Relaxed structures: Nb4CN3

The C and N atoms of Nb4CN3 were arranged in different patterns on the sites that they share. All patterns used one cell of 16 atoms with 8 of these sites, and the atoms and the lattice relaxed.

Nb4CN3 (P-6m2), relaxed in r2SCAN:
{"group": "P-6m2", "cell": {"a": 3.119, "c": 10.502}, "sites": [["C", "1c", "1/3", "2/3", 0], ["N", "1f", "2/3", "1/3", 0.5], ["N", "2g", 0, 0, 0.2521], ["Nb", "2h", "1/3", "2/3", 0.3675], ["Nb", "2i", "2/3", "1/3", 0.1328]]}

Nb4CN3 (P-6m2), relaxed in LDA:
{"group": "P-6m2", "cell": {"a": 3.074, "c": 10.421}, "sites": [["C", "1e", "2/3", "1/3", 0], ["N", "1d", "1/3", "2/3", 0.5], ["N", "2g", 0, 0, 0.2519], ["Nb", "2h", "1/3", "2/3", 0.1336], ["Nb", "2i", "2/3", "1/3", 0.3671]]}

Nb4CN3 (P-6m2), relaxed in r2SCAN+D3(BJ)-ATM:
{"group": "P-6m2", "cell": {"a": 3.112, "c": 10.485}, "sites": [["C", "1e", "2/3", "1/3", 0], ["N", "1d", "1/3", "2/3", 0.5], ["N", "2g", 0, 0, 0.2521], ["Nb", "2h", "1/3", "2/3", 0.1328], ["Nb", "2i", "2/3", "1/3", 0.3676]]}

Nb4CN3 (P-3m1), relaxed in r2SCAN:
{"group": "P-3m1", "cell": {"a": 3.116, "c": 10.519}, "sites": [["C", "1b", 0, 0, 0.5], ["N", "1a", 0, 0, 0], ["N", "2d", "1/3", "2/3", 0.245], ["Nb", "2d", "1/3", "2/3", 0.6148], ["Nb", "2d", "1/3", "2/3", 0.8834]]}

Nb4CN3 (P-3m1), relaxed in LDA:
{"group": "P-3m1", "cell": {"a": 3.052, "c": 10.552}, "sites": [["C", "1a", 0, 0, 0], ["N", "1b", 0, 0, 0.5], ["N", "2d", "1/3", "2/3", 0.7473], ["Nb", "2d", "1/3", "2/3", 0.115], ["Nb", "2d", "1/3", "2/3", 0.3809]]}

Nb4CN3 (P-3m1), relaxed in r2SCAN+D3(BJ)-ATM:
{"group": "P-3m1", "cell": {"a": 3.108, "c": 10.503}, "sites": [["C", "1a", 0, 0, 0], ["N", "1b", 0, 0, 0.5], ["N", "2d", "1/3", "2/3", 0.2549], ["Nb", "2d", "1/3", "2/3", 0.6167], ["Nb", "2d", "1/3", "2/3", 0.8851]]}

Nb4CN3 (P3m1), P3m1 order with 25% unlike pairs, unstable to distortion according to a learned potential, relaxed in r2SCAN:
{"group": "P3m1", "cell": {"a": 3.117, "c": 21.032}, "sites": [["C", "1a", 0, 0, 0.9994], ["C", "1b", "1/3", "2/3", 0.3755], ["N", "1a", 0, 0, 0.5032], ["N", "1b", "1/3", "2/3", 0.1254], ["N", "1b", "1/3", "2/3", 0.6258], ["N", "1b", "1/3", "2/3", 0.8734], ["N", "1c", "2/3", "1/3", 0.2485], ["N", "1c", "2/3", "1/3", 0.7488], ["Nb", "1a", 0, 0, 0.1833], ["Nb", "1a", 0, 0, 0.3179], ["Nb", "1a", 0, 0, 0.6839], ["Nb", "1a", 0, 0, 0.8157], ["Nb", "1c", "2/3", "1/3", 0.066], ["Nb", "1c", "2/3", "1/3", 0.4327], ["Nb", "1c", "2/3", "1/3", 0.5671], ["Nb", "1c", "2/3", "1/3", 0.9334]]}

Nb4CN3 (P3m1), P3m1 order with 25% unlike pairs, unstable to distortion according to a learned potential, relaxed in LDA:
{"group": "P3m1", "cell": {"a": 3.069, "c": 20.894}, "sites": [["C", "1a", 0, 0, 0.9994], ["C", "1b", "1/3", "2/3", 0.3754], ["N", "1a", 0, 0, 0.5026], ["N", "1b", "1/3", "2/3", 0.1252], ["N", "1b", "1/3", "2/3", 0.6257], ["N", "1b", "1/3", "2/3", 0.8737], ["N", "1c", "2/3", "1/3", 0.2487], ["N", "1c", "2/3", "1/3", 0.7491], ["Nb", "1a", 0, 0, 0.1831], ["Nb", "1a", 0, 0, 0.3173], ["Nb", "1a", 0, 0, 0.6841], ["Nb", "1a", 0, 0, 0.8163], ["Nb", "1c", "2/3", "1/3", 0.0663], ["Nb", "1c", "2/3", "1/3", 0.433], ["Nb", "1c", "2/3", "1/3", 0.567], ["Nb", "1c", "2/3", "1/3", 0.933]]}

Nb4CN3 (P3m1), P3m1 order with 25% unlike pairs, unstable to distortion according to a learned potential, relaxed in r2SCAN+D3(BJ)-ATM:
{"group": "P3m1", "cell": {"a": 3.109, "c": 20.999}, "sites": [["C", "1a", 0, 0, 0.9994], ["C", "1b", "1/3", "2/3", 0.3755], ["N", "1a", 0, 0, 0.5031], ["N", "1b", "1/3", "2/3", 0.1254], ["N", "1b", "1/3", "2/3", 0.6258], ["N", "1b", "1/3", "2/3", 0.8734], ["N", "1c", "2/3", "1/3", 0.2486], ["N", "1c", "2/3", "1/3", 0.7488], ["Nb", "1a", 0, 0, 0.1833], ["Nb", "1a", 0, 0, 0.3178], ["Nb", "1a", 0, 0, 0.6839], ["Nb", "1a", 0, 0, 0.8157], ["Nb", "1c", "2/3", "1/3", 0.066], ["Nb", "1c", "2/3", "1/3", 0.4328], ["Nb", "1c", "2/3", "1/3", 0.5671], ["Nb", "1c", "2/3", "1/3", 0.9334]]}

Nb4CN3 (P3m1), P3m1 order with 12% unlike pairs, unstable to distortion according to a learned potential, relaxed in r2SCAN:
{"group": "P3m1", "cell": {"a": 3.117, "c": 21.04}, "sites": [["C", "1a", 0, 0, 0.0028], ["C", "1b", "1/3", "2/3", 0.8739], ["N", "1a", 0, 0, 0.4993], ["N", "1b", "1/3", "2/3", 0.1276], ["N", "1b", "1/3", "2/3", 0.3756], ["N", "1b", "1/3", "2/3", 0.623], ["N", "1c", "2/3", "1/3", 0.2526], ["N", "1c", "2/3", "1/3", 0.745], ["Nb", "1a", 0, 0, 0.1849], ["Nb", "1a", 0, 0, 0.317], ["Nb", "1a", 0, 0, 0.6819], ["Nb", "1a", 0, 0, 0.8166], ["Nb", "1c", "2/3", "1/3", 0.0678], ["Nb", "1c", "2/3", "1/3", 0.4338], ["Nb", "1c", "2/3", "1/3", 0.5653], ["Nb", "1c", "2/3", "1/3", 0.9328]]}

Nb4CN3 (P3m1), P3m1 order with 12% unlike pairs, unstable to distortion according to a learned potential, relaxed in LDA:
{"group": "P3m1", "cell": {"a": 3.066, "c": 20.936}, "sites": [["C", "1a", 0, 0, 0.0025], ["C", "1b", "1/3", "2/3", 0.8742], ["N", "1a", 0, 0, 0.4993], ["N", "1b", "1/3", "2/3", 0.1273], ["N", "1b", "1/3", "2/3", 0.3754], ["N", "1b", "1/3", "2/3", 0.6233], ["N", "1c", "2/3", "1/3", 0.2521], ["N", "1c", "2/3", "1/3", 0.746], ["Nb", "1a", 0, 0, 0.1846], ["Nb", "1a", 0, 0, 0.3167], ["Nb", "1a", 0, 0, 0.6823], ["Nb", "1a", 0, 0, 0.8165], ["Nb", "1c", "2/3", "1/3", 0.068], ["Nb", "1c", "2/3", "1/3", 0.4336], ["Nb", "1c", "2/3", "1/3", 0.5652], ["Nb", "1c", "2/3", "1/3", 0.933]]}

Nb4CN3 (P3m1), P3m1 order with 12% unlike pairs, unstable to distortion according to a learned potential, relaxed in r2SCAN+D3(BJ)-ATM:
{"group": "P3m1", "cell": {"a": 3.109, "c": 21.01}, "sites": [["C", "1a", 0, 0, 0.0028], ["C", "1b", "1/3", "2/3", 0.8739], ["N", "1a", 0, 0, 0.4993], ["N", "1b", "1/3", "2/3", 0.1275], ["N", "1b", "1/3", "2/3", 0.3756], ["N", "1b", "1/3", "2/3", 0.6231], ["N", "1c", "2/3", "1/3", 0.2526], ["N", "1c", "2/3", "1/3", 0.7452], ["Nb", "1a", 0, 0, 0.1849], ["Nb", "1a", 0, 0, 0.317], ["Nb", "1a", 0, 0, 0.6819], ["Nb", "1a", 0, 0, 0.8166], ["Nb", "1c", "2/3", "1/3", 0.0678], ["Nb", "1c", "2/3", "1/3", 0.4338], ["Nb", "1c", "2/3", "1/3", 0.5652], ["Nb", "1c", "2/3", "1/3", 0.9328]]}
